Relaxed structures: CrFeB8

A uniaxial stress strained CrFeB8 along [100]. Positive strain is tensile. Indices refer to the conventional cell of the ordered crystal (P2/m). The atoms and the rest of the lattice relaxed, so that the only stress is the imposed one.

CrFeB8 (P2/m), -3% uniaxial strain along [100], relaxed in PBEsol (VASP):
{"group": "P2/m", "cell": {"a": 4.438, "b": 2.946, "c": 5.358, "beta": 90.16}, "sites": [["B", "2m", 0.1638, 0, 0.371], ["B", "2m", 0.2373, 0, 0.688], ["B", "2n", 0.2579, 0.5, 0.1825], ["B", "2n", 0.3321, 0.5, 0.8716], ["Cr", "1h", 0.5, 0.5, 0.5], ["Fe", "1a", 0, 0, 0]]}

CrFeB8 (P2/m), -1.5% uniaxial strain along [100], relaxed in PBEsol (VASP):
{"group": "P2/m", "cell": {"a": 4.506, "b": 2.935, "c": 5.352, "beta": 90.23}, "sites": [["B", "2m", 0.1635, 0, 0.3701], ["B", "2m", 0.2357, 0, 0.6873], ["B", "2n", 0.2595, 0.5, 0.1819], ["B", "2n", 0.3329, 0.5, 0.8707], ["Cr", "1h", 0.5, 0.5, 0.5], ["Fe", "1a", 0, 0, 0]]}

CrFeB8 (P2/m), +1.5% uniaxial strain along [100], relaxed in PBEsol (VASP):
{"group": "P2/m", "cell": {"a": 4.643, "b": 2.912, "c": 5.339, "beta": 90.39}, "sites": [["B", "2m", 0.1626, 0, 0.3688], ["B", "2m", 0.2338, 0, 0.6865], ["B", "2n", 0.2617, 0.5, 0.1811], ["B", "2n", 0.3353, 0.5, 0.8693], ["Cr", "1h", 0.5, 0.5, 0.5], ["Fe", "1a", 0, 0, 0]]}

CrFeB8 (P2/m), +3% uniaxial strain along [100], relaxed in PBEsol (VASP):
{"group": "P2/m", "cell": {"a": 4.712, "b": 2.9, "c": 5.333, "beta": 90.48}, "sites": [["B", "2m", 0.1614, 0, 0.3688], ["B", "2m", 0.2337, 0, 0.6865], ["B", "2n", 0.262, 0.5, 0.181], ["B", "2n", 0.3374, 0.5, 0.8692], ["Cr", "1h", 0.5, 0.5, 0.5], ["Fe", "1a", 0, 0, 0]]}

CrFeB8 (P2/m), +3% uniaxial strain along [100], other dimensions held, relaxed in PBEsol (VASP):
{"group": "P2/m", "cell": {"a": 4.712, "b": 2.923, "c": 5.345, "beta": 90.31}, "sites": [["B", "2m", 0.1632, 0, 0.3676], ["B", "2m", 0.2328, 0, 0.6858], ["B", "2n", 0.2628, 0.5, 0.1806], ["B", "2n", 0.3349, 0.5, 0.8681], ["Cr", "1h", 0.5, 0.5, 0.5], ["Fe", "1a", 0, 0, 0]]}
